Computed properties of HfHgS2 (R-3m)

The starting structure is a calculated one from the Alexandria database (agm002780082).

The geometry is from r2SCAN (VASP, 450 eV cutoff) under symmetry constraints. Single-point runs followed with the hybrid HSE06 (VASP). Values from PBEsol (Quantum ESPRESSO) and the machine-learned potential PET-OMAD-S follow a separate relaxation.

Computing times, on virtual CPUs of a shared Intel Xeon server
Method | k-points | One run
r2SCAN (VASP) | 12×12×12 | not given
PBEsol (Quantum ESPRESSO) | 12×12×12 | 2.8 min on 8 CPUs
SCAN (VASP) | 12×12×12 | not given
HSE06 (VASP) | 12×12×12 | not given
PBE0 (VASP) | 4×4×4 | not given
PET-OMAD-S | n/a | under 1 s on 1 CPU
One run is the wall time to compute the 4-atom cell from scratch, at fixed geometry with those k-points, plus any analysis of its bands, orbitals and charges, which differs between methods. HSE06 (VASP) takes its exact exchange from every second k-point along each axis. Semilocal runs correct the energies, forces and stresses of PBE0 (VASP) for a coarse k-mesh, and a single run's time leaves them out.

Spin-orbit coupling is left out of the properties listed below, though the crystal holds Hg. The formation energy's elemental references include the S8 molecule.

Method | Band gap (eV) | Formation energy (eV/atom) | Volume per atom (Å³) | Highest TO phonon at Γ (cm⁻¹)
r2SCAN | 0.25 | −1.331 | 27.91 | n/a
HSE06 | 0.34 | n/a | n/a | n/a
PBEsol | 0.00 | −1.154 | 25.43 | n/a
PET-OMAD-S | n/a | −1.144 | 25.35 | 321

The hybrid PBE0 in the program VASP disagrees on the volume per atom, giving 30.11 Å³. Local-orbital PBEsol in the program SIESTA disagrees on the volume per atom, giving 23.38 Å³.

At 0 K, PBEsol in the program VASP finds a vibration that is very soft or unstable.

data_HfHgS2
_symmetry_space_group_name_H-M 'R-3m'
_symmetry_Int_Tables_number 166
_cell_length_a 3.615
_cell_length_b 3.615
_cell_length_c 29.589
_cell_angle_alpha 90
_cell_angle_beta 90
_cell_angle_gamma 120
loop_
_atom_site_label
_atom_site_fract_x
_atom_site_fract_y
_atom_site_fract_z
S1 0 0 0.118
Hf1 0 0 0.5
Hg1 0 0 0

Hf has 6 S at 2.54 Å.